Triclinic Nb2VFe3Ir3Ni3 from first principles

This crystal was built from VFeIrNi (Pmmm) by replacing 66.7% of the V by Nb in an ordered pattern.

We optimised the atoms and lattice with plane-wave r2SCAN, keeping the symmetry. For comparison we relaxed it with the machine-learned potential SevenNet-l3i5.

Computing times, on virtual CPUs of a shared AMD EPYC server
Method | k-points | One run
r2SCAN | 7×7×5 | 3.3 min on 4 CPUs
r2SCAN (second run) | 7×7×5 | 1.9 min on 4 CPUs
SevenNet-l3i5 | n/a | under 1 s on 1 CPU
One run is the wall time to compute the 12-atom cell from scratch, at fixed geometry with those k-points, plus any analysis of its bands, orbitals and charges, which differs between methods.

r2SCAN tends to overstate a metal's moments. Bulk Nb2VFe3Ir3Ni3 was computed with parallel spins. At its relaxed geometry under PBEsol, the lower of two antiparallel starts ends about 45 meV per magnetic atom higher, and no other order was tried. That test may not hold for r2SCAN, which finds much larger moments.

Property | Method and value
Formation energy (eV/atom) | SevenNet-l3i5 gives −0.289
Volume per atom (Å³) | SevenNet-l3i5 gives 13.22
Bulk modulus (GPa) | SevenNet-l3i5 gives 240

The hybrid HSE06 in a DFT program has no result, as its electronic state failed the program's own checks.

At 0 K, r2SCAN finds no imaginary vibration at the zone centre. Its r2SCAN energy of mixing from VFeIrNi and NbFeIrNi in the Pmmm structure is +6 meV/atom.

{"space_group": "P-1 (No. 2)", "abc_angstrom": [5.293, 5.293, 6.481], "angles": [90.04, 90.01, 119.97], "sites": [["Nb", "2i", 0.1685, 0.3351, 0.3384], ["V", "1d", 0.5, 0, 0], ["Fe", "2i", 0.1736, 0.8387, 0.3257], ["Fe", "1e", 0.5, 0.5, 0], ["Ni", "2i", 0.6666, 0.3319, 0.3297], ["Ni", "1a", 0, 0, 0], ["Ir", "2i", 0.3338, 0.1624, 0.6715], ["Ir", "1c", 0, 0.5, 0]]}